Relaxed structures: Ag2ZnSnS4

The crystal structure of Ag2ZnSnS4 was changed from I-4 to I-42m or Pmn21. The composition was held, and the atoms and the lattice relaxed within each structure's symmetry.

Ag2ZnSnS4 (I-4), relaxed in r2SCAN+D3(BJ)-ATM:
{"group": "I-4", "cell": {"a": 5.796, "c": 10.805}, "sites": [["Ag", "2a", 0, 0, 0], ["Ag", "2d", 0, 0.5, 0.75], ["S", "8g", 0.2245, 0.7444, 0.3712], ["Sn", "2b", 0, 0, 0.5], ["Zn", "2c", 0, 0.5, 0.25]]}

Ag2ZnSnS4 (Pmn21), relaxed in r2SCAN+D3(BJ)-ATM:
{"group": "Pmn2_1", "cell": {"a": 7.678, "b": 7.134, "c": 6.62}, "sites": [["Ag", "4b", 0.2478, 0.3321, 0.4891], ["S", "2a", 0, 0.1491, 0.6549], ["S", "2a", 0, 0.8551, 0.14], ["S", "4b", 0.2441, 0.3298, 0.1097], ["Sn", "2a", 0, 0.8436, 0.504], ["Zn", "2a", 0, 0.1548, 0.0084]]}
